Relaxed structures: YCuAl

In YCuAl, one Al atom in 9 was replaced by In or Pb. All runs used one cell of 27 atoms, in which the atoms and the lattice relaxed.

YCuAl (P31m), relaxed in r2SCAN:
{"group": "P31m", "cell": {"a": 7.03, "c": 3.999}, "sites": [["Al", "3c", 0, 0.2334, 0.5], ["Cu", "1a", 0, 0, 0.0001], ["Cu", "2b", "1/3", "2/3", 0.4998], ["Y", "3c", 0, 0.5855, 0.0001]]}

YCuAl (P31m), relaxed in PBEsol:
{"group": "P31m", "cell": {"a": 6.971, "c": 3.962}, "sites": [["Al", "3c", 0, 0.7636, 0.4999], ["Cu", "1a", 0, 0, 0.9999], ["Cu", "2b", "1/3", "2/3", 0.5003], ["Y", "3c", 0, 0.4146, 0.9999]]}

YCuAl (P31m), relaxed in r2SCAN+SOC:
{"group": "P31m", "cell": {"a": 7.03, "c": 3.998}, "sites": [["Al", "3c", 0, 0.7665, 0.5], ["Cu", "1a", 0, 0, 0.9999], ["Cu", "2b", "1/3", "2/3", 0.5002], ["Y", "3c", 0, 0.4145, 0.9999]]}

YCuAl (P31m), relaxed in HSE06:
{"group": "P31m", "cell": {"a": 7.063, "c": 4.025}, "sites": [["Al", "3c", 0, 0.7664, 0.5], ["Cu", "1a", 0, 0, 0], ["Cu", "2b", "1/3", "2/3", 0.5003], ["Y", "3c", 0, 0.4134, 0.9998]]}

In substituting for Al in YCuAl (P31m), 1 in 9, relaxed in r2SCAN:
27
Lattice="3.5408 -6.1328 -4.0101 -7.0493 0.0186 -4.01 3.5086 6.1142 -4.01" pbc="T T T"
Al -0.804 -1.456 -10.022
Al 1.663 -0.031 -10.022
In -0.865 1.498 -10.037
Cu -3.51 6.08 -8.05
Y -2.035 -3.575 -8.035
Y 1.478 -2.561 -8.003
Cu 0.034 -0.058 -7.991
Y -2.927 0.01 -8.015
Y 4.114 -0.025 -8.035
Y 1.455 2.54 -8.015
Y -2.083 3.607 -8.002
Cu 0.002 -4.092 -6.007
Cu -3.499 -1.959 -6.023
Cu 3.543 -2.048 -6.007
Al -0.832 -1.424 -6.011
Al 1.65 0.008 -6.011
Al -0.826 1.43 -6.017
Cu -3.521 2.041 -6.017
Cu 3.446 2.051 -6.023
Cu -0.006 4.07 -6.017
Y 1.448 -2.508 -4.043
Y -2.919 0.013 -3.999
Cu -0.005 0.008 -4.01
Y 1.448 2.534 -3.999
Al -0.821 -1.435 -2.012
Al 1.654 -0.007 -2.012
Al -0.821 1.422 -1.992

In substituting for Al in YCuAl (P31m), 1 in 9, relaxed in PBEsol:
27
Lattice="3.5221 -6.1005 -3.9461 -7.0143 0.0172 -3.9459 3.4922 6.0832 -3.9459" pbc="T T T"
Al -0.815 -1.467 -9.862
Al 1.678 -0.028 -9.862
In -0.868 1.504 -9.876
Y -2.025 -3.555 -7.904
Y 1.473 -2.55 -7.877
Cu 0.032 -0.056 -7.864
Y -2.915 0.008 -7.89
Y 4.091 -0.024 -7.904
Y 1.45 2.529 -7.89
Y -2.07 3.585 -7.874
Cu -3.493 6.05 -7.921
Cu 0.003 -4.071 -5.911
Cu -3.484 -1.953 -5.926
Cu 3.524 -2.038 -5.911
Al -0.839 -1.44 -5.915
Al 1.666 0.007 -5.915
Al -0.833 1.444 -5.923
Cu -3.504 2.029 -5.922
Cu 3.434 2.041 -5.926
Cu -0.005 4.049 -5.922
Y 1.442 -2.498 -3.977
Y -2.908 0.013 -3.936
Cu -0.005 0.009 -3.945
Y 1.443 2.525 -3.936
Al -0.83 -1.448 -1.98
Al 1.67 -0.005 -1.98
Al -0.831 1.439 -1.958

In substituting for Al in YCuAl (P31m), 1 in 9, relaxed in r2SCAN+SOC:
27
Lattice="3.5406 -6.1324 -4.0097 -7.049 0.0185 -4.0096 3.5084 6.1139 -4.0096" pbc="T T T"
Al -0.805 -1.456 -10.02
Al 1.663 -0.031 -10.02
In -0.865 1.498 -10.036
Y -2.035 -3.575 -8.034
Y 1.478 -2.561 -8.002
Cu 0.034 -0.058 -7.991
Y -2.927 0.01 -8.015
Y 4.114 -0.025 -8.034
Y 1.455 2.54 -8.015
Y -2.082 3.607 -8.001
Cu -3.51 6.08 -8.049
Cu 0.002 -4.092 -6.006
Cu -3.499 -1.959 -6.022
Cu 3.543 -2.048 -6.006
Al -0.832 -1.424 -6.011
Al 1.649 0.008 -6.011
Al -0.826 1.43 -6.017
Cu -3.521 2.04 -6.016
Cu 3.446 2.051 -6.022
Cu -0.006 4.07 -6.016
Y 1.448 -2.508 -4.043
Y -2.919 0.013 -3.999
Cu -0.005 0.008 -4.009
Y 1.448 2.534 -3.999
Al -0.821 -1.435 -2.011
Al 1.653 -0.007 -2.011
Al -0.821 1.422 -1.992

In substituting for Al in YCuAl (P31m), 1 in 9, relaxed in HSE06:
27
Lattice="3.5569 -6.1608 -4.0356 -7.0825 0.0182 -4.0358 3.5255 6.1428 -4.0358" pbc="T T T"
Al -0.809 -1.462 -10.087
Al 1.67 -0.031 -10.087
In -0.866 1.501 -10.101
Y -2.05 -3.595 -8.089
Y 1.482 -2.566 -8.054
Y -2.935 0.01 -8.064
Y 4.138 -0.022 -8.089
Y 1.459 2.547 -8.064
Y -2.095 3.628 -8.053
Cu -3.529 6.112 -8.102
Cu 0.033 -0.056 -8.043
Cu -3.519 -1.976 -6.061
Al -0.83 1.437 -6.053
Cu -3.538 2.049 -6.055
Cu 3.47 2.059 -6.061
Cu -0.006 4.088 -6.055
Cu 0 -4.109 -6.048
Cu 3.558 -2.054 -6.048
Al -0.836 -1.433 -6.05
Al 1.659 0.007 -6.05
Y 1.451 -2.513 -4.068
Y -2.926 0.012 -4.024
Cu -0.005 0.008 -4.035
Y 1.452 2.54 -4.024
Al -0.825 -1.442 -2.024
Al 1.661 -0.007 -2.024
Al -0.826 1.431 -2.007

Pb substituting for Al in YCuAl (P31m), 1 in 9, relaxed in r2SCAN:
27
Lattice="3.558 -6.1626 -3.9954 -7.0759 0.0237 -3.9962 3.5174 6.1397 -3.9962" pbc="T T T"
Al -0.798 -1.499 -9.979
Al 1.698 -0.058 -9.979
Pb -0.892 1.545 -10.004
Y -2.032 -3.587 -8.01
Y 1.495 -2.589 -7.975
Cu 0.046 -0.08 -7.961
Y -2.949 0.012 -7.992
Y 4.123 -0.033 -8.01
Y 1.464 2.56 -7.992
Cu -3.516 6.091 -8.019
Y -2.096 3.631 -7.943
Cu 0 -4.117 -5.981
Cu 3.566 -2.059 -5.981
Cu -3.509 -1.919 -6.004
Al -0.848 -1.429 -5.995
Al 1.662 0.02 -5.995
Al -0.827 1.433 -5.985
Cu -3.537 2.039 -5.997
Cu 3.416 2.08 -6.004
Cu 0.003 4.082 -5.997
Y 1.444 -2.501 -4.061
Y -2.937 0.017 -3.979
Cu -0.006 0.011 -3.998
Y 1.453 2.552 -3.979
Al -0.821 -1.444 -2.006
Al 1.661 -0.011 -2.006
Al -0.825 1.429 -1.996

Pb substituting for Al in YCuAl (P31m), 1 in 9, relaxed in PBEsol:
27
Lattice="3.5328 -6.119 -3.9493 -7.025 0.0239 -3.95 3.4917 6.0958 -3.95" pbc="T T T"
Al -0.804 -1.503 -9.865
Al 1.703 -0.055 -9.865
Pb -0.889 1.54 -9.888
Y -2.016 -3.562 -7.915
Y 1.484 -2.57 -7.886
Cu 0.045 -0.079 -7.869
Y -2.928 0.011 -7.9
Y 4.093 -0.036 -7.915
Y 1.455 2.541 -7.9
Y -2.082 3.606 -7.854
Cu -3.492 6.049 -7.927
Cu 0.003 -4.086 -5.911
Cu 3.537 -2.046 -5.911
Cu -3.485 -1.909 -5.934
Al -0.849 -1.438 -5.925
Al 1.67 0.016 -5.925
Al -0.831 1.44 -5.921
Cu -3.512 2.025 -5.929
Cu 3.396 2.064 -5.934
Cu 0.003 4.054 -5.929
Y 1.433 -2.483 -4.009
Cu -0.007 0.012 -3.951
Y -2.916 0.019 -3.934
Y 1.441 2.535 -3.934
Al -0.828 -1.449 -1.983
Al 1.669 -0.008 -1.983
Al -0.832 1.441 -1.969

Pb substituting for Al in YCuAl (P31m), 1 in 9, relaxed in r2SCAN+SOC:
27
Lattice="3.5576 -6.1619 -3.994 -7.0736 0.0245 -3.9949 3.5156 6.1382 -3.9949" pbc="T T T"
Al -0.796 -1.501 -9.976
Al 1.698 -0.061 -9.976
Pb -0.894 1.549 -10.001
Y -2.033 -3.587 -8.006
Y 1.494 -2.588 -7.971
Cu 0.047 -0.081 -7.959
Y -2.945 0.014 -7.991
Y 4.123 -0.033 -8.006
Y 1.46 2.557 -7.991
Cu -3.516 6.09 -8.016
Y -2.096 3.63 -7.942
Cu 0 -4.117 -5.978
Cu 3.565 -2.059 -5.978
Cu -3.508 -1.916 -6.004
Al -0.848 -1.429 -5.992
Al 1.662 0.02 -5.992
Al -0.827 1.433 -5.982
Cu -3.536 2.039 -5.994
Cu 3.413 2.08 -6.004
Cu 0.002 4.082 -5.994
Y 1.444 -2.501 -4.059
Y -2.937 0.018 -3.977
Cu -0.006 0.011 -3.997
Y 1.453 2.552 -3.977
Al -0.822 -1.444 -2.006
Al 1.662 -0.01 -2.006
Al -0.825 1.429 -1.996

Pb substituting for Al in YCuAl (P31m), 1 in 9, relaxed in HSE06:
27
Lattice="3.5808 -6.2021 -3.998 -7.1226 0.0236 -3.9996 3.5409 6.1801 -3.9996" pbc="T T T"
Al -0.807 -1.512 -9.984
Al 1.713 -0.057 -9.984
Pb -0.898 1.555 -10.01
Y -2.052 -3.61 -8.016
Y 1.504 -2.605 -7.983
Cu 0.043 -0.075 -7.97
Y -2.969 0.015 -7.998
Y 4.152 -0.028 -8.016
Y 1.471 2.579 -7.998
Cu -3.542 6.134 -8.02
Y -2.11 3.655 -7.945
Cu -0.002 -4.142 -5.987
Cu 3.588 -2.07 -5.987
Cu -3.54 -1.944 -6.009
Al -0.858 -1.446 -6.003
Al 1.681 0.02 -6.003
Al -0.834 1.444 -5.986
Cu -3.562 2.049 -6.001
Cu 3.454 2.093 -6.009
Cu 0.007 4.109 -6.001
Y 1.452 -2.515 -4.065
Y -2.958 0.017 -3.981
Cu -0.006 0.011 -4.005
Y 1.464 2.57 -3.981
Al -0.826 -1.455 -2.009
Al 1.673 -0.012 -2.009
Al -0.833 1.443 -2.004
